Relaxed structures: CsKPb2O3

In CsKPb2O3, every Pb atom was replaced by Sr or Sn. Each began in the structure of CsKPb2O3, and the atoms and the lattice relaxed within its symmetry.

CsKPb2O3 (C2), relaxed in PBEsol+D3 (SIESTA):
{"group": "C2", "cell": {"a": 12.251, "b": 8.625, "c": 8.573, "beta": 134.36}, "sites": [["Cs", "4c", 0.0125, 0.0131, 0.2473], ["K", "4c", 0.0285, 0.4767, 0.3065], ["O", "2a", 0, 0.2944, 0], ["O", "2b", 0, 0.2239, 0.5], ["O", "4c", 0.213, 0.7363, 0.4564], ["O", "4c", 0.2311, 0.506, 0.7706], ["Pb", "4c", 0.2475, 0.7588, 0.7471], ["Pb", "4c", 0.2495, 0.75, 0.2379]]}

CsKSn2O3 (C2), relaxed in PBEsol (our DFT code):
{"group": "C2", "cell": {"a": 12.245, "b": 8.685, "c": 8.643, "beta": 134.7}, "sites": [["Cs", "4c", 0.0037, 0.5024, 0.2568], ["K", "4c", 0.0123, 0.0089, 0.7501], ["O", "2a", 0, 0.2373, 0], ["O", "2b", 0, 0.2473, 0.5], ["O", "4c", 0.2395, 0.9966, 0.7338], ["O", "4c", 0.2438, 0.7548, 0.9977], ["Sn", "4c", 0.2362, 0.2342, 0.7457], ["Sn", "4c", 0.2362, 0.2609, 0.2208]]}

CsKSn2O3 (C2), relaxed in r2SCAN+rVV10 (our DFT code):
{"group": "C2", "cell": {"a": 12.213, "b": 8.674, "c": 8.624, "beta": 134.65}, "sites": [["Cs", "4c", 0.0044, 0.5036, 0.2589], ["K", "4c", 0.0112, 0.0084, 0.7509], ["O", "2a", 0, 0.2405, 0], ["O", "2b", 0, 0.2425, 0.5], ["O", "4c", 0.2411, 0.9973, 0.7395], ["O", "4c", 0.2482, 0.7533, 0.0013], ["Sn", "4c", 0.2356, 0.262, 0.2202], ["Sn", "4c", 0.2356, 0.2338, 0.7462]]}

CsKSn2O3 (C2), relaxed in HSE06 (our DFT code):
{"group": "C2", "cell": {"a": 12.428, "b": 8.806, "c": 8.793, "beta": 134.79}, "sites": [["Cs", "4c", 0.0075, 0.5056, 0.2639], ["K", "4c", 0.0108, 0.0082, 0.7503], ["O", "2a", 0, 0.2477, 0], ["O", "2b", 0, 0.2391, 0.5], ["O", "4c", 0.2417, 0.9969, 0.746], ["O", "4c", 0.2456, 0.2509, 0.9928], ["Sn", "4c", 0.2313, 0.2657, 0.2112], ["Sn", "4c", 0.2317, 0.2294, 0.7474]]}

CsKSn2O3 (C2), relaxed in PBEsol+D3 (SIESTA):
{"group": "C2", "cell": {"a": 12.113, "b": 8.583, "c": 8.526, "beta": 134.59}, "sites": [["Cs", "4c", 0.001, 0.4984, 0.7527], ["K", "4c", 0.0154, 0.0114, 0.75], ["O", "2a", 0, 0.2238, 0], ["O", "2b", 0, 0.2575, 0.5], ["O", "4c", 0.2312, 0.76, 0.9864], ["O", "4c", 0.236, 0.9956, 0.7177], ["Sn", "4c", 0.2419, 0.24, 0.7435], ["Sn", "4c", 0.2423, 0.2539, 0.2323]]}

CsKSn2O3 (C2), held on the lattice of CsKPb2O3, relaxed in r2SCAN (our DFT code):
{"group": "C2", "cell": {"a": 12.486, "b": 8.832, "c": 8.827, "beta": 134.63}, "sites": [["Cs", "4c", 0.0066, 0.9951, 0.7515], ["K", "4c", 0.0128, 0.4904, 0.2759], ["O", "2a", 0, 0.2486, 0], ["O", "2b", 0, 0.2624, 0.5], ["O", "4c", 0.2408, 0.5029, 0.7352], ["O", "4c", 0.2424, 0.2517, 0.4932], ["Sn", "4c", 0.2307, 0.2343, 0.2491], ["Sn", "4c", 0.2309, 0.2702, 0.7135]]}

CsKSn2O3 (C2), held on the lattice of CsKPb2O3, relaxed in PBEsol (our DFT code):
{"group": "C2", "cell": {"a": 12.393, "b": 8.752, "c": 8.748, "beta": 134.6}, "sites": [["Cs", "4c", 0.0047, 0.997, 0.7518], ["K", "4c", 0.014, 0.4905, 0.2783], ["O", "2a", 0, 0.2567, 0], ["O", "2b", 0, 0.2547, 0.5], ["O", "4c", 0.2389, 0.5034, 0.7417], ["O", "4c", 0.2489, 0.7484, 0.4968], ["Sn", "4c", 0.2333, 0.2675, 0.7201], ["Sn", "4c", 0.2334, 0.2375, 0.25]]}

CsKSn2O3 (C2), held on the lattice of CsKPb2O3, relaxed in r2SCAN+rVV10 (our DFT code):
{"group": "C2", "cell": {"a": 12.333, "b": 8.72, "c": 8.693, "beta": 134.58}, "sites": [["Cs", "4c", 0.0051, 0.9955, 0.7508], ["K", "4c", 0.0123, 0.4915, 0.274], ["O", "2a", 0, 0.2551, 0], ["O", "2b", 0, 0.259, 0.5], ["O", "4c", 0.2406, 0.5027, 0.7403], ["O", "4c", 0.248, 0.249, 0.4996], ["Sn", "4c", 0.2333, 0.2673, 0.7199], ["Sn", "4c", 0.2334, 0.2369, 0.2492]]}

CsKSn2O3 (C2), held on the lattice of CsKPb2O3, relaxed in PBEsol+D3 (SIESTA):
{"group": "C2", "cell": {"a": 12.251, "b": 8.626, "c": 8.574, "beta": 134.37}, "sites": [["Cs", "4c", 0.0006, 0.0005, 0.2492], ["K", "4c", 0.0165, 0.4889, 0.2827], ["O", "2a", 0, 0.2723, 0], ["O", "2b", 0, 0.2443, 0.5], ["O", "4c", 0.234, 0.7412, 0.4792], ["O", "4c", 0.2358, 0.5046, 0.7535], ["Sn", "4c", 0.2389, 0.2614, 0.7358], ["Sn", "4c", 0.2393, 0.2451, 0.25]]}
